Relaxed structures: BaLa2Se3

In BaLa2Se3, one Se atom in 12 (next to 3 Ba and 3 La) was replaced by S, Cl or Te. All runs used one cell of 24 atoms, in which the atoms and the lattice relaxed.

BaLa2Se3 (P-3m1), relaxed in HSE06:
{"group": "P-3m1", "cell": {"a": 4.393, "c": 10.913}, "sites": [["Ba", "1a", 0, 0, 0], ["La", "2d", "1/3", "2/3", 0.349], ["Se", "1b", 0, 0, 0.5], ["Se", "2d", "1/3", "2/3", 0.8147]]}

S substituting for Se (next to 3 Ba and 3 La) in BaLa2Se3 (P-3m1), 1 in 12, relaxed in r2SCAN:
{"group": "P3m1", "cell": {"a": 8.787, "c": 10.939}, "sites": [["Ba", "1c", "2/3", "1/3", 0.0002], ["Ba", "3d", 0.1642, 0.3285, 0.9968], ["La", "1a", 0, 0, 0.3472], ["La", "1b", "1/3", "2/3", 0.6537], ["La", "3d", 0.0013, 0.5006, 0.3465], ["La", "3d", 0.326, 0.163, 0.6564], ["S", "1a", 0, 0, 0.8129], ["Se", "1b", "1/3", "2/3", 0.1823], ["Se", "1c", "2/3", "1/3", 0.5032], ["Se", "3d", 0.1668, 0.3336, 0.5003], ["Se", "3d", 0.3333, 0.1667, 0.1855], ["Se", "3d", 0.5002, 0.0003, 0.8147]]}

S substituting for Se (next to 3 Ba and 3 La) in BaLa2Se3 (P-3m1), 1 in 12, relaxed in PBEsol:
{"group": "P3m1", "cell": {"a": 8.652, "c": 10.794}, "sites": [["Ba", "1c", "2/3", "1/3", 0.0003], ["Ba", "3d", 0.1641, 0.3282, 0.9967], ["La", "1a", 0, 0, 0.346], ["La", "1b", "1/3", "2/3", 0.6548], ["La", "3d", 0.0007, 0.5004, 0.3456], ["La", "3d", 0.3265, 0.1632, 0.6575], ["S", "1a", 0, 0, 0.8124], ["Se", "1b", "1/3", "2/3", 0.1824], ["Se", "1c", "2/3", "1/3", 0.5035], ["Se", "3d", 0.1668, 0.3335, 0.5003], ["Se", "3d", 0.3333, 0.1666, 0.1855], ["Se", "3d", 0.5002, 0.0003, 0.8148]]}

S substituting for Se (next to 3 Ba and 3 La) in BaLa2Se3 (P-3m1), 1 in 12, relaxed in HSE06:
{"group": "P3m1", "cell": {"a": 8.762, "c": 10.877}, "sites": [["Ba", "1c", "2/3", "1/3", 0.0003], ["Ba", "3d", 0.1643, 0.3287, 0.9967], ["La", "1a", 0, 0, 0.3493], ["La", "1b", "1/3", "2/3", 0.6517], ["La", "3d", 0.0017, 0.5008, 0.3485], ["La", "3d", 0.3255, 0.1627, 0.6543], ["S", "1a", 0, 0, 0.8135], ["Se", "1b", "1/3", "2/3", 0.182], ["Se", "1c", "2/3", "1/3", 0.5034], ["Se", "3d", 0.1668, 0.3336, 0.5002], ["Se", "3d", 0.3334, 0.1667, 0.1853], ["Se", "3d", 0.5002, 0.0004, 0.8149]]}

Cl substituting for Se (next to 3 Ba and 3 La) in BaLa2Se3 (P-3m1), 1 in 12, relaxed in r2SCAN:
{"group": "P3m1", "cell": {"a": 8.794, "c": 10.938}, "sites": [["Ba", "1c", "2/3", "1/3", 0.0006], ["Ba", "3d", 0.1675, 0.3351, 0.0014], ["Cl", "1a", 0, 0, 0.8135], ["La", "1a", 0, 0, 0.3465], ["La", "1b", "1/3", "2/3", 0.6549], ["La", "3d", 0.345, 0.1725, 0.651], ["La", "3d", 0.501, 0.0021, 0.3465], ["Se", "1b", "1/3", "2/3", 0.1848], ["Se", "1c", "2/3", "1/3", 0.4969], ["Se", "3d", 0.0007, 0.5003, 0.816], ["Se", "3d", 0.1662, 0.3324, 0.5015], ["Se", "3d", 0.3315, 0.1657, 0.1845]]}

Cl substituting for Se (next to 3 Ba and 3 La) in BaLa2Se3 (P-3m1), 1 in 12, relaxed in PBEsol:
{"group": "P3m1", "cell": {"a": 8.652, "c": 10.79}, "sites": [["Ba", "1c", "2/3", "1/3", 0.0006], ["Ba", "3d", 0.1671, 0.3342, 0.0009], ["Cl", "1a", 0, 0, 0.8133], ["La", "1a", 0, 0, 0.3459], ["La", "1b", "1/3", "2/3", 0.6557], ["La", "3d", 0.3402, 0.1701, 0.6529], ["La", "3d", 0.5003, 0.0006, 0.3454], ["Se", "1b", "1/3", "2/3", 0.1836], ["Se", "1c", "2/3", "1/3", 0.4988], ["Se", "3d", 0.0002, 0.5001, 0.8156], ["Se", "3d", 0.1665, 0.333, 0.5011], ["Se", "3d", 0.332, 0.166, 0.1848]]}

Cl substituting for Se (next to 3 Ba and 3 La) in BaLa2Se3 (P-3m1), 1 in 12, relaxed in HSE06:
{"group": "P3m1", "cell": {"a": 8.778, "c": 10.877}, "sites": [["Ba", "1c", "2/3", "1/3", 0.0005], ["Ba", "3d", 0.168, 0.3361, 0.0024], ["Cl", "1a", 0, 0, 0.8122], ["La", "1a", 0, 0, 0.3476], ["La", "1b", "1/3", "2/3", 0.6536], ["La", "3d", 0.3518, 0.1759, 0.6487], ["La", "3d", 0.5027, 0.0054, 0.348], ["Se", "1b", "1/3", "2/3", 0.1864], ["Se", "1c", "2/3", "1/3", 0.4943], ["Se", "3d", 0.0017, 0.5009, 0.8167], ["Se", "3d", 0.1659, 0.3317, 0.5021], ["Se", "3d", 0.3306, 0.1653, 0.1839]]}

Te substituting for Se (next to 3 Ba and 3 La) in BaLa2Se3 (P-3m1), 1 in 12, relaxed in r2SCAN:
{"group": "P3m1", "cell": {"a": 8.862, "c": 11.032}, "sites": [["Ba", "1c", "2/3", "1/3", 0.9989], ["Ba", "3d", 0.1708, 0.3415, 0.0057], ["La", "1a", 0, 0, 0.3467], ["La", "1b", "1/3", "2/3", 0.6528], ["La", "3d", 0.3456, 0.1728, 0.648], ["La", "3d", 0.5015, 0.0031, 0.3474], ["Se", "1b", "1/3", "2/3", 0.1918], ["Se", "1c", "2/3", "1/3", 0.4937], ["Se", "3d", 0.001, 0.5005, 0.8142], ["Se", "3d", 0.1667, 0.3334, 0.4994], ["Se", "3d", 0.3332, 0.1666, 0.1856], ["Te", "1a", 0, 0, 0.8156]]}

Te substituting for Se (next to 3 Ba and 3 La) in BaLa2Se3 (P-3m1), 1 in 12, relaxed in PBEsol:
{"group": "P3m1", "cell": {"a": 8.72, "c": 10.886}, "sites": [["Ba", "1c", "2/3", "1/3", 0.999], ["Ba", "3d", 0.1709, 0.3419, 0.0057], ["La", "1a", 0, 0, 0.3458], ["La", "1b", "1/3", "2/3", 0.6536], ["La", "3d", 0.3443, 0.1721, 0.6489], ["La", "3d", 0.5008, 0.0017, 0.3462], ["Se", "1b", "1/3", "2/3", 0.1917], ["Se", "1c", "2/3", "1/3", 0.4936], ["Se", "3d", 0.0007, 0.5004, 0.8138], ["Se", "3d", 0.1667, 0.3334, 0.4995], ["Se", "3d", 0.3333, 0.1667, 0.1858], ["Te", "1a", 0, 0, 0.8164]]}

Te substituting for Se (next to 3 Ba and 3 La) in BaLa2Se3 (P-3m1), 1 in 12, relaxed in HSE06:
{"group": "P3m1", "cell": {"a": 8.835, "c": 10.969}, "sites": [["Ba", "1c", "2/3", "1/3", 0.9987], ["Ba", "3d", 0.1705, 0.3411, 0.0057], ["La", "1a", 0, 0, 0.3487], ["La", "1b", "1/3", "2/3", 0.6512], ["La", "3d", 0.348, 0.174, 0.6463], ["La", "3d", 0.5029, 0.0057, 0.3492], ["Se", "1b", "1/3", "2/3", 0.1922], ["Se", "1c", "2/3", "1/3", 0.4935], ["Se", "3d", 0.0017, 0.5008, 0.8148], ["Se", "3d", 0.1667, 0.3335, 0.4995], ["Se", "3d", 0.3326, 0.1663, 0.185], ["Te", "1a", 0, 0, 0.8144]]}
